Computed properties of TiCu2 (P6/mmm)

The starting structure is a calculated one from the Alexandria database (agm003283320).

Our DFT code relaxed the cell in r2SCAN, with our DFT code's soft PAW datasets, plane waves to 500 eV, Gaussian smearing of 0.1 eV. A copy was also relaxed with the hybrid HSE06 (our DFT code).

Computing times, on virtual CPUs of a shared AMD EPYC server
Method | k-points | One run
r2SCAN (our DFT code) | 10×10×14 | 22 s on 1 CPU
rSCAN (GPAW) | 10×10×14 | not given
HSE06 (our DFT code) | 8×8×11 | 27 s on 2 CPUs
RPA@r2SCAN (VASP) | n/a | not given
One run is the wall time to compute the 3-atom cell from scratch, at fixed geometry with those k-points, plus any analysis of its bands, orbitals and charges, which differs between methods. The RPA's time for a cell covers about twenty starts of its program, on the primitive cell and several k-meshes, which count as one run.

The plasma energy is the unscreened one, from the bands' slopes on the Fermi surface, which was sampled on a fine grid of its own, and not on the k-mesh. It is not the plasmon's energy, which is shifted by transitions between bands. Among metals that have been measured, Drude fits to optical data mostly come within 10% of such values for simple and noble metals. They are up to about 40% lower for transition metals and their compounds, and lower still for strongly correlated ones. The mean over directions is a root mean square. The resistivity is only the part that phonons cause in a perfect, ordered crystal, by the Boltzmann equation with harmonic phonons and no thermal expansion. In tests, half of 74 compounds measured 1.1 to 2 times r2SCAN's value, or 1.2 to 2.1 times PBEsol's, in part from their defects. A quarter measured more, carbides often several times as much, and a few about a third less than was computed. The mean over directions is the inverse of the mean conductivity, and is near a polycrystal's value. HSE06 tends to make a metal's bands too wide and its moments too large, so a GGA is often nearer to measurement.

Method | Formation energy (eV/atom) | Volume per atom (Å³) | Resistivity from phonons at 300 K (mean over directions), in μΩ cm | Drude plasma energy (mean over directions), in eV
r2SCAN | −0.111 | 12.98 | 22.5 | 5.20
HSE06 | −0.034 | 13.23 | n/a | n/a

It has no band gap in r2SCAN, and the states at the Fermi level are mainly Ti d. It has none in HSE06 either.

At 0 K, r2SCAN finds no imaginary vibration in a supercell of 240 atoms. The RPA's numerical error is about 5 meV per atom in a crystal with a clear gap and 15 in one without, or at times three times that, so it doesn't resolve smaller differences. In RPA@r2SCAN (VASP), at the r2SCAN geometry, this crystal's formation energy from the elements is −0.068 eV/atom.

The crystal is hexagonal (P6/mmm). Its primitive cell in JSON:
{"lattice_angstrom": [[4.2184, 0.0, 0.0], [-2.1092, 3.6532, 0.0], [0.0, 0.0, 2.5277]], "species": ["Ti", "Cu", "Cu"], "fractional": [[0.0, 0.0, 0.0], [0.3333, 0.6667, 0.5], [0.6667, 0.3333, 0.5]]}